Relaxed structures: BaCu2GeS4

In BaCu2GeS4, one S atom in 36 (site 1 of 2) was replaced by O, As or I. All runs used one cell of 72 atoms, in which the atoms and the lattice relaxed.

O substituting for S (site 1 of 2) in BaCu2GeS4 (P3121), 1 in 36, relaxed in r2SCAN (doubtful: the result may have an error that comes from the set-up or the analysis):
72
Lattice="-0.0146 10.7338 0.0207 -9.3004 5.3796 0.0223 -0.0197 0.0297 15.5014" pbc="T T T"
Ba -4.454 7.712 0.044
Ba -7.537 13.057 0.068
S -6.152 5.129 0.842
S -9.258 10.512 0.871
S -3.074 10.52 0.878
Cu -4.632 3.473 1.392
Cu -1.541 8.847 1.417
Cu -7.712 8.861 1.397
S -8.839 7.118 2.527
S -2.666 3.56 2.594
Ge -7.484 5.32 2.623
Ge -1.322 5.357 2.608
S -2.681 7.138 2.59
Ge -4.45 10.766 2.642
S -5.791 8.976 2.69
S -5.755 12.567 2.691
S -8.876 14.289 2.677
Cu -1.607 1.643 3.328
Cu -4.649 7.278 3.843
Cu -7.76 12.577 3.887
S -0.053 5.543 4.436
S -6.13 5.58 4.381
S -3.042 10.97 4.388
Ba -7.699 8.353 5.219
Ba -1.353 8.408 5.222
Ba -4.079 3.108 5.34
S -4.53 8.248 6.024
S -7.536 13.59 6.007
O -1.26 2.818 6.337
Cu -6.903 5.018 6.553
Cu -3.826 10.371 6.626
Cu -0.791 4.874 6.658
Ge -0.931 1.731 7.683
S -7.996 10.237 7.749
S -1.77 10.339 7.696
S -4.906 4.902 7.768
S -1.813 6.644 7.799
S -8.021 6.675 7.811
Ge -4.03 6.963 7.79
S -4.907 12.025 7.84
Ge -7.127 12.305 7.773
Cu -0.907 8.536 8.936
Cu -4.018 3.153 9.006
Cu -7.1 8.5 8.976
S -1.808 2.678 9.52
S -8.01 13.374 9.538
S -4.906 8.017 9.556
Ba -6.658 5.414 10.365
Ba -0.424 5.415 10.35
Ba -3.514 10.777 10.35
S -8.004 8.183 11.184
S -1.797 8.177 11.162
S -4.922 13.533 11.199
Cu -0.904 2.308 11.713
Cu -3.995 7.671 11.737
Cu -7.12 13.037 11.745
Ge -4.024 3.863 12.936
S -1.805 4.153 12.884
Ge -7.11 9.234 12.944
Ge -0.922 9.218 12.941
S -4.891 9.508 12.91
S -8.004 14.865 12.943
S -4.886 5.926 12.983
S -7.985 11.292 13.005
S -1.793 11.281 12.973
Cu -0.727 5.78 14.148
Cu -6.922 5.778 14.155
Cu -3.826 11.136 14.17
S -7.575 7.941 14.712
S -1.397 7.934 14.713
S -4.494 13.293 14.721
Ba -1.348 2.38 15.446

O substituting for S (site 1 of 2) in BaCu2GeS4 (P3121), 1 in 36, relaxed in PBEsol (doubtful: the result may have an error that comes from the set-up or the analysis):
72
Lattice="-0.0153 10.6252 0.0182 -9.2094 5.3259 0.021 -0.0197 0.0261 15.3192" pbc="T T T"
Ba -4.421 7.655 0.041
Ba -7.474 12.945 0.066
S -6.06 5.082 0.808
S -9.134 10.406 0.832
S -3.009 10.418 0.848
Cu -4.595 3.422 1.37
Cu -1.533 8.741 1.395
Cu -7.645 8.75 1.376
S -8.768 7.06 2.502
S -2.66 3.514 2.56
Ge -7.4 5.266 2.594
Ge -1.297 5.303 2.575
S -2.67 7.084 2.56
Ge -4.401 10.662 2.609
S -8.809 14.13 2.639
S -5.753 8.87 2.651
S -5.716 12.465 2.673
Cu -1.609 1.636 3.288
Cu -4.604 7.222 3.795
Cu -7.701 12.463 3.835
S -6.031 5.524 4.352
S -0.022 5.49 4.407
S -2.991 10.849 4.36
Ba -7.617 8.257 5.155
Ba -1.35 8.305 5.16
Ba -4.051 3.063 5.276
S -4.501 8.19 5.931
S -7.476 13.481 5.914
O -1.267 2.814 6.234
Cu -6.82 4.975 6.477
Cu -3.772 10.271 6.537
Cu -0.768 4.817 6.574
Ge -0.928 1.719 7.591
S -1.752 10.206 7.611
S -4.863 4.83 7.682
S -7.923 6.593 7.716
S -1.771 6.561 7.7
Ge -3.992 6.901 7.699
S -7.924 10.108 7.658
S -4.841 11.893 7.743
Ge -7.066 12.189 7.68
Cu -0.914 8.427 8.83
Cu -3.994 3.102 8.899
Cu -7.044 8.397 8.873
S -1.807 2.675 9.427
S -7.95 13.266 9.447
S -4.877 7.963 9.464
Ba -6.571 5.357 10.246
Ba -0.399 5.358 10.227
Ba -3.461 10.665 10.226
S -7.944 8.07 11.028
S -1.796 8.064 11.003
S -4.891 13.363 11.044
Cu -0.909 2.298 11.573
Cu -3.967 7.606 11.595
Cu -7.065 12.918 11.6
S -1.766 4.118 12.732
Ge -3.99 3.812 12.784
S -4.84 5.887 12.826
Ge -7.045 9.131 12.789
Ge -0.919 9.114 12.785
S -4.821 9.418 12.76
S -7.912 11.2 12.846
S -1.781 11.187 12.814
S -7.904 14.719 12.793
Cu -6.835 5.715 13.989
Cu -0.702 5.715 13.984
Cu -3.767 11.016 14.007
S -7.517 7.829 14.556
S -1.4 7.823 14.56
S -4.467 13.126 14.567
Ba -1.344 2.372 15.265

As substituting for S (site 1 of 2) in BaCu2GeS4 (P3121), 1 in 36, spin-polarized, relaxed in r2SCAN:
72
Lattice="-0.0021 10.8032 -0.0015 -9.3456 5.4034 -0.0104 0.016 -0.0022 15.4973" pbc="T T T"
Ba -1.351 2.333 0.005
Ba -4.458 7.726 -0.002
S -6.189 5.149 0.812
S -3.074 10.55 0.819
S -9.3 10.557 0.824
Cu -4.649 3.49 1.357
Cu -7.758 8.894 1.365
Cu -1.533 8.893 1.384
S -8.898 7.189 2.526
S -5.803 12.573 2.52
S -2.685 3.61 2.592
Ge -7.551 5.403 2.571
Ge -1.326 5.398 2.591
S -2.67 7.193 2.56
S -5.788 9.001 2.601
Ge -4.436 10.791 2.578
S -8.906 14.419 2.61
Cu -4.641 7.3 3.785
Cu -7.766 12.716 3.773
Cu -1.486 1.923 3.858
S -6.201 5.658 4.343
S -9.301 11.071 4.343
S -3.087 11.061 4.343
Ba -4.542 3.066 5.111
Ba -7.535 8.478 5.154
Ba -1.344 8.499 5.176
As -1.4 2.97 5.952
S -4.462 8.259 5.984
S -7.607 13.668 5.993
Cu -6.93 5.034 6.56
Cu -0.714 5.097 6.601
Cu -3.796 10.421 6.566
S -4.858 4.882 7.705
Ge -4.006 6.955 7.749
S -7.986 10.298 7.715
Ge -0.902 1.546 7.77
S -8.002 6.672 7.798
S -1.772 6.734 7.828
S -1.761 10.268 7.764
S -4.885 12.091 7.77
Ge -7.112 12.369 7.758
Cu -3.939 3.117 8.932
Cu -7.11 8.509 8.944
Cu -0.862 8.542 9.012
S -4.896 8.012 9.512
S -8.006 13.409 9.528
S -1.77 2.577 9.584
Ba -6.637 5.395 10.33
Ba -0.42 5.383 10.35
Ba -3.526 10.804 10.345
S -4.894 13.595 11.146
S -8.008 8.185 11.155
S -1.78 8.178 11.179
Cu -0.87 2.269 11.744
Cu -3.99 7.677 11.714
Cu -7.095 13.077 11.719
Ge -4 3.838 12.915
S -1.774 4.121 12.907
S -4.872 5.906 12.947
Ge -7.115 9.24 12.916
Ge -0.886 9.237 12.936
S -4.891 9.517 12.889
S -7.989 11.306 12.946
S -8.007 14.922 12.88
S -1.756 11.3 12.969
Cu -6.918 5.77 14.117
Cu -0.687 5.767 14.14
Cu -3.805 11.166 14.126
S -7.581 7.935 14.677
S -1.348 7.932 14.697
S -4.475 13.331 14.671
Ba -7.57 13.136 15.485

As substituting for S (site 1 of 2) in BaCu2GeS4 (P3121), 1 in 36, spin-polarized, relaxed in PBEsol:
72
Lattice="-0.0074 10.6919 0.0005 -9.2523 5.3523 -0.0122 0.0206 0.0007 15.3176" pbc="T T T"
Ba -1.349 2.328 0.003
Ba -4.43 7.67 0.003
S -6.092 5.094 0.779
S -9.176 10.45 0.796
S -3.016 10.44 0.794
Cu -4.61 3.429 1.337
Cu -7.69 8.783 1.347
Cu -1.53 8.779 1.369
Ge -7.465 5.349 2.539
S -8.827 7.133 2.497
S -2.667 7.133 2.539
S -5.768 12.46 2.493
S -2.677 3.552 2.557
Ge -1.306 5.342 2.568
S -5.758 8.895 2.578
Ge -4.386 10.679 2.557
S -8.838 14.256 2.573
Cu -4.61 7.251 3.75
Cu -7.695 12.615 3.739
Cu -1.493 1.911 3.763
S -6.112 5.605 4.317
S -9.176 10.965 4.319
S -3.025 10.96 4.323
Ba -4.505 3.02 5.051
Ba -7.505 8.359 5.107
Ba -1.345 8.395 5.117
As -1.431 2.977 5.857
S -4.445 8.213 5.893
S -7.547 13.558 5.905
Cu -6.835 4.988 6.487
Cu -0.655 5.078 6.518
Cu -3.735 10.317 6.491
S -4.81 4.813 7.62
S -7.901 10.172 7.631
Ge -0.903 1.559 7.656
S -7.902 6.593 7.712
S -1.73 6.663 7.728
Ge -3.971 6.9 7.656
S -1.745 10.146 7.672
S -4.805 11.969 7.674
Ge -7.037 12.253 7.671
Cu -3.911 3.078 8.831
Cu -7.051 8.412 8.845
Cu -0.868 8.444 8.909
S -4.863 7.965 9.424
S -7.946 13.302 9.439
S -1.763 2.581 9.492
Ba -6.543 5.345 10.209
Ba -0.394 5.326 10.222
Ba -3.46 10.701 10.223
S -7.942 8.077 11.006
S -1.776 8.068 11.031
S -4.864 13.434 10.993
Cu -0.87 2.266 11.611
Cu -3.964 7.621 11.57
Cu -7.04 12.965 11.578
S -4.817 9.431 12.743
S -7.904 14.782 12.735
Ge -3.961 3.795 12.762
S -1.73 4.09 12.759
S -4.822 5.874 12.795
Ge -7.046 9.144 12.764
Ge -0.881 9.135 12.79
S -7.915 11.218 12.79
S -1.742 11.208 12.819
Cu -6.821 5.711 13.958
Cu -0.656 5.703 13.984
Cu -3.744 11.047 13.969
S -7.518 7.83 14.528
S -4.444 13.167 14.521
S -1.35 7.821 14.551
Ba -7.505 13.024 15.304

I substituting for S (site 1 of 2) in BaCu2GeS4 (P3121), 1 in 36, relaxed in r2SCAN:
72
Lattice="0.0193 10.855 -0.0239 -9.3789 5.4108 -0.0318 0.0328 -0.0342 15.5466" pbc="T T T"
Ba -4.456 7.736 -0.021
S -6.234 5.172 0.786
S -9.319 10.591 0.788
S -3.07 10.592 0.788
Cu -4.694 3.506 1.297
Cu -7.778 8.926 1.339
Cu -1.526 8.933 1.371
S -5.809 12.616 2.429
S -2.736 3.663 2.526
S -8.928 7.243 2.528
Ge -4.446 10.825 2.534
Ge -7.585 5.438 2.557
Ge -1.31 5.43 2.576
S -2.65 7.233 2.568
S -5.791 9.031 2.582
S -8.927 14.51 2.583
Cu -1.662 1.804 3.441
Cu -7.765 12.811 3.682
Cu -4.638 7.321 3.772
S -6.221 5.693 4.33
S -9.224 11.146 4.259
S -3.101 11.105 4.31
Ba -4.671 3.036 5.033
Ba -7.501 8.511 5.169
Ba -1.324 8.544 5.191
I -1.507 3.137 5.903
S -4.439 8.259 5.989
S -7.618 13.717 5.993
Cu -0.45 5.446 6.526
Cu -6.889 5.01 6.583
Cu -3.81 10.398 6.663
S -4.8 4.848 7.699
S -7.918 10.332 7.724
S -7.92 6.671 7.776
Ge -3.985 6.938 7.759
S -4.846 12.159 7.754
Ge -7.079 12.414 7.762
S -1.755 6.701 7.864
S -1.804 10.145 7.876
Ge -0.86 1.362 7.979
Cu -3.951 3.101 9.015
Cu -7.083 8.483 8.98
Cu -0.851 8.462 9.091
S -4.867 7.991 9.535
S -8.004 13.422 9.538
S -1.802 2.55 9.711
Ba -6.629 5.369 10.331
Ba -0.397 5.348 10.373
Ba -3.542 10.816 10.39
S -8.019 8.173 11.181
S -1.767 8.161 11.239
S -4.905 13.624 11.17
Cu -3.984 7.666 11.749
Cu -7.105 13.099 11.739
Cu -0.869 2.261 11.828
Ge -4.004 3.822 12.948
Ge -7.119 9.239 12.937
S -4.889 9.508 12.925
S -8.012 14.957 12.877
S -1.775 4.133 12.961
S -4.884 5.89 12.973
Ge -0.86 9.247 12.973
S -8.002 11.308 12.954
S -1.741 11.313 12.99
Cu -6.934 5.758 14.135
Cu -3.785 11.174 14.145
Cu -0.668 5.772 14.184
S -7.579 7.933 14.702
S -1.317 7.941 14.746
S -4.459 13.35 14.669
Ba -1.314 2.32 15.513
Ba -7.582 13.17 15.477

I substituting for S (site 1 of 2) in BaCu2GeS4 (P3121), 1 in 36, relaxed in PBEsol:
72
Lattice="0.0134 10.7329 -0.009 -9.3052 5.3549 -0.0223 0.0295 -0.0129 15.3523" pbc="T T T"
Ba -4.429 7.665 -0.016
S -6.144 5.105 0.768
S -9.213 10.467 0.769
S -3.011 10.47 0.775
Cu -4.666 3.432 1.309
Cu -7.73 8.801 1.324
Cu -1.522 8.808 1.362
S -5.805 12.485 2.445
S -2.736 3.584 2.528
Ge -7.513 5.37 2.54
S -8.868 7.18 2.53
S -2.655 7.171 2.549
S -5.768 8.903 2.532
Ge -4.418 10.702 2.51
Ge -1.299 5.36 2.553
S -8.875 14.315 2.561
Cu -1.648 1.779 3.403
Cu -4.602 7.276 3.745
Cu -7.719 12.679 3.708
S -6.133 5.648 4.317
S -9.15 10.998 4.279
S -3.051 10.972 4.291
Ba -4.626 2.991 4.983
Ba -7.425 8.444 5.098
Ba -1.329 8.412 5.113
I -1.45 2.967 5.921
S -4.413 8.233 5.891
S -7.578 13.607 5.9
Cu -6.814 4.977 6.475
Cu -0.466 5.338 6.482
Cu -3.749 10.352 6.493
S -4.789 4.789 7.614
S -7.844 6.615 7.673
Ge -3.973 6.896 7.668
S -1.785 10.112 7.731
S -7.872 10.2 7.664
S -4.801 12.028 7.657
Ge -7.044 12.3 7.678
S -1.726 6.663 7.762
Ge -0.792 1.369 7.994
Cu -3.986 3.07 8.919
Cu -7.055 8.413 8.899
Cu -0.872 8.427 8.962
S -7.98 13.34 9.447
S -4.868 7.957 9.451
S -1.833 2.591 9.588
Ba -6.542 5.332 10.224
Ba -0.367 5.343 10.256
Ba -3.528 10.707 10.27
S -7.993 8.071 11.028
S -4.895 13.452 11.026
S -1.789 8.082 11.068
Cu -3.98 7.622 11.603
Cu -7.079 12.994 11.594
Cu -0.88 2.281 11.677
S -7.933 14.821 12.737
Ge -3.973 3.792 12.797
S -1.732 4.118 12.801
S -4.854 5.872 12.809
Ge -7.076 9.148 12.788
Ge -0.865 9.164 12.812
S -4.838 9.434 12.785
S -7.946 11.232 12.795
S -1.751 11.237 12.824
Cu -6.852 5.701 13.973
Cu -0.635 5.721 14.016
Cu -3.741 11.062 13.992
S -7.538 7.824 14.548
S -4.438 13.187 14.54
S -1.324 7.843 14.583
Ba -1.316 2.333 15.326
Ba -7.533 13.058 15.304
